Ca5Mn4O9 (Cm)

The starting structure is Materials Project mp-753847.

VASP relaxed the atoms and the lattice in PBE+U, with PBE PAW potentials (O, Ca_pv, Mn_pv), a 520 eV cutoff, Gaussian smearing of 0.05 eV, U = 3.9 eV on Mn d and 7×7×7 k-points along the computed cell's own vectors. r2SCAN was run once at that geometry, with no U, from the same starting spins. The spins are collinear and spin–orbit coupling is left out, so no moment has an orbital part. An atom's moment is the part within a sphere round it, so the atoms' moments needn't add up to the cell's. In a test, such moments on V to Ni lay typically 0.2 to 0.4 μB from measured ordered moments. In a test, a search of spin orders like the one below ended with antiparallel spins for three in four known antiferromagnets, and with parallel ones for seven in eight ferromagnets.

Computing times, on virtual CPUs of a shared server
Method | k-points | Work | Runs | Total CPU time
PBE+U (VASP) | 7×7×7 | 1 cell of 18 atoms, relaxed | 6 | 9 h
r2SCAN (VASP) | 7×7×7 | 1 cell of 18 atoms, fixed geometry | 1 | 2.3 h
A total includes any relaxation, mostly from another method's geometry, and further runs for band edges, spin states, other properties or references, whose cells and meshes can differ.

The PBE+U formation energy is against the pure elements, each relaxed by the same method but with no U on Mn. It includes the fitted corrections of Wang et al. (2021) that the Materials Project uses: −0.687 eV for each O and −1.668 eV for each Mn. In a test on known compounds, such values lay typically 0.05 eV per atom from measured enthalpies, and over 0.18 in one case of ten. It doesn't show whether the crystal is stable against other compounds.

The crystal is monoclinic, Cm (No. 8), with a = 17.107 Å, b = 3.325 Å, c = 9.884 Å, β = 124.9°. These and the sites are of the conventional cell, and the computed one has 18 atoms.

Element | Site | Position | Spin moment in PBE+U (μB) | Spin moment in r2SCAN (μB)
O | 2a | 0.8354, 0, 0.8378 | −0.02 | −0.03
O | 2a | 0.1694, 0, 0.4968 | 0.02 | 0.04
O | 2a | 0.1678, 0, 0.8370 | 0.02 | 0.03
O | 2a | 0.4967, 0, 0.1574 | 0.00 | −0.01
O | 2a | 0.4981, 0, 0.4999 | 0.00 | 0.00
O | 2a | 0.4934, 0, 0.8361 | −0.06 | −0.10
O | 2a | 0.8312, 0, 0.1604 | 0.04 | 0.07
O | 2a | 0.8285, 0, 0.5038 | −0.02 | −0.03
O | 2a | 0.1617, 0, 0.1722 | 0.02 | 0.04
Ca | 2a | 0.6695, 0, 0.6689 | 0.00 | 0.00
Ca | 2a | 0.9988, 0, 0.3264 | −0.02 | −0.02
Ca | 2a | 0.9961, 0, 0.6695 | 0.00 | 0.00
Ca | 2a | 0.3298, 0, 0.3336 | −0.01 | −0.01
Ca | 2a | 0.6634, 0, 0.0025 | 0.00 | 0.00
Mn | 2a | 0.3328, 0, 0.9978 | 4.60 | 4.52
Mn | 2a | 0.3317, 0, 0.6683 | −4.60 | −4.52
Mn | 2a | 0.6662, 0, 0.3349 | 4.61 | 4.53
Mn | 2a | 0.9954, 0, 0.0008 | −4.61 | −4.53

Property | Method and value
Net spin moment of the 18-atom cell | PBE+U gives 0.00 μB, r2SCAN gives 0.00 μB
Formation energy | PBE+U gives −2.707 eV/atom
Volume | PBE+U gives 12.81 Å³ per atom

In PBE+U the state given has antiparallel spins that cancel, and a gap at the computed k-points. Its spins started with sizes of 5 μB on Mn. The crystal was first relaxed from a start with parallel spins, and two other patterns of signs were then tried at that geometry. The lower lay 17 meV per atom of Mn below the first state, so it was relaxed in its turn and is the one given. The first had parallel spins, with a net moment of 20.00 μB for this cell. An order that wasn't tried may lie lower. The relaxation kept the symmetry of the atoms and their starting spins. Any distortions of under 0.02 Å were then averaged out.